Relaxed structures: InGaAlP3

Biaxial strain was applied to InGaAlP3 in the (100) plane. Positive strain is tensile. Indices refer to the conventional cell of the ordered crystal (Cm). The atoms and the rest of the lattice relaxed, so that the only stress is the imposed one.

InGaAlP3 (Cm), -1.6% biaxial strain in the (100) plane, relaxed in r2SCAN (VASP):
{"group": "Cm", "cell": {"a": 13.21, "b": 3.894, "c": 5.522, "beta": 114.68}, "sites": [["Al", "2a", 0.4981, 0.5, 0.9997], ["Ga", "2a", 0.3354, 0, 0.3372], ["In", "2a", 0.1667, 0.5, 0.6709], ["P", "2a", 0.1667, 0, 0.3856], ["P", "2a", 0.3422, 0.5, 0.1035], ["P", "2a", 0.491, 0, 0.7532]]}

InGaAlP3 (Cm), -1.6% biaxial strain in the (100) plane, relaxed in PBEsol (VASP):
{"group": "Cm", "cell": {"a": 13.185, "b": 3.886, "c": 5.507, "beta": 114.66}, "sites": [["Al", "2a", 0.4982, 0.5, 0.9998], ["Ga", "2a", 0.3353, 0, 0.3371], ["In", "2a", 0.1667, 0.5, 0.6712], ["P", "2a", 0.167, 0, 0.3866], ["P", "2a", 0.3417, 0.5, 0.1033], ["P", "2a", 0.4911, 0, 0.752]]}

InGaAlP3 (Cm), -0.8% biaxial strain in the (100) plane, relaxed in r2SCAN (VASP):
{"group": "Cm", "cell": {"a": 13.172, "b": 3.925, "c": 5.567, "beta": 114.97}, "sites": [["Al", "2a", 0.4979, 0.5, 0.9986], ["Ga", "2a", 0.3355, 0, 0.3366], ["In", "2a", 0.1667, 0.5, 0.6693], ["P", "2a", 0.1666, 0, 0.3867], ["P", "2a", 0.3422, 0.5, 0.1045], ["P", "2a", 0.491, 0, 0.7542]]}

InGaAlP3 (Cm), -0.8% biaxial strain in the (100) plane, relaxed in PBEsol (VASP):
{"group": "Cm", "cell": {"a": 13.143, "b": 3.918, "c": 5.552, "beta": 114.95}, "sites": [["Al", "2a", 0.4979, 0.5, 0.9985], ["Ga", "2a", 0.3354, 0, 0.3364], ["In", "2a", 0.1668, 0.5, 0.6696], ["P", "2a", 0.1669, 0, 0.3879], ["P", "2a", 0.3418, 0.5, 0.1045], ["P", "2a", 0.4911, 0, 0.7531]]}

InGaAlP3 (Cm), +0.8% biaxial strain in the (100) plane, relaxed in r2SCAN (VASP):
{"group": "Cm", "cell": {"a": 13.108, "b": 3.989, "c": 5.657, "beta": 115.53}, "sites": [["Al", "2a", 0.4975, 0.5, 0.9966], ["Ga", "2a", 0.3357, 0, 0.3357], ["In", "2a", 0.1668, 0.5, 0.6665], ["P", "2a", 0.1664, 0, 0.3888], ["P", "2a", 0.3422, 0.5, 0.1063], ["P", "2a", 0.4912, 0, 0.7561]]}

InGaAlP3 (Cm), +0.8% biaxial strain in the (100) plane, relaxed in PBEsol (VASP):
{"group": "Cm", "cell": {"a": 13.071, "b": 3.981, "c": 5.641, "beta": 115.53}, "sites": [["Al", "2a", 0.4975, 0.5, 0.9964], ["Ga", "2a", 0.3357, 0, 0.3353], ["In", "2a", 0.1669, 0.5, 0.6666], ["P", "2a", 0.1667, 0, 0.3901], ["P", "2a", 0.3418, 0.5, 0.1064], ["P", "2a", 0.4913, 0, 0.7551]]}

InGaAlP3 (Cm), +1.6% biaxial strain in the (100) plane, relaxed in r2SCAN (VASP):
{"group": "Cm", "cell": {"a": 13.081, "b": 4.02, "c": 5.702, "beta": 115.81}, "sites": [["Al", "2a", 0.4974, 0.5, 0.9959], ["Ga", "2a", 0.3359, 0, 0.3354], ["In", "2a", 0.1669, 0.5, 0.6652], ["P", "2a", 0.1664, 0, 0.3897], ["P", "2a", 0.3422, 0.5, 0.107], ["P", "2a", 0.4913, 0, 0.7569]]}

InGaAlP3 (Cm), +1.6% biaxial strain in the (100) plane, relaxed in PBEsol (VASP):
{"group": "Cm", "cell": {"a": 13.041, "b": 4.012, "c": 5.686, "beta": 115.81}, "sites": [["Al", "2a", 0.4974, 0.5, 0.9955], ["Ga", "2a", 0.3358, 0, 0.335], ["In", "2a", 0.167, 0.5, 0.6653], ["P", "2a", 0.1667, 0, 0.391], ["P", "2a", 0.3418, 0.5, 0.1072], ["P", "2a", 0.4914, 0, 0.756]]}

InGaAlP3 (Cm), +1.6% biaxial strain in the (100) plane, other dimensions held, relaxed in r2SCAN (VASP):
{"group": "Cm", "cell": {"a": 13.177, "b": 4.02, "c": 5.702, "beta": 115.61}, "sites": [["Al", "2a", 0.4975, 0.5, 0.9966], ["Ga", "2a", 0.3357, 0, 0.3359], ["In", "2a", 0.1669, 0.5, 0.6659], ["P", "2a", 0.1664, 0, 0.3891], ["P", "2a", 0.3422, 0.5, 0.1062], ["P", "2a", 0.4913, 0, 0.7563]]}

InGaAlP3 (Cm), +1.6% biaxial strain in the (100) plane, other dimensions held, relaxed in PBEsol (VASP):
{"group": "Cm", "cell": {"a": 13.143, "b": 4.012, "c": 5.686, "beta": 115.6}, "sites": [["Al", "2a", 0.4975, 0.5, 0.9964], ["Ga", "2a", 0.3357, 0, 0.3355], ["In", "2a", 0.1669, 0.5, 0.6661], ["P", "2a", 0.1667, 0, 0.3904], ["P", "2a", 0.3417, 0.5, 0.1063], ["P", "2a", 0.4915, 0, 0.7553]]}
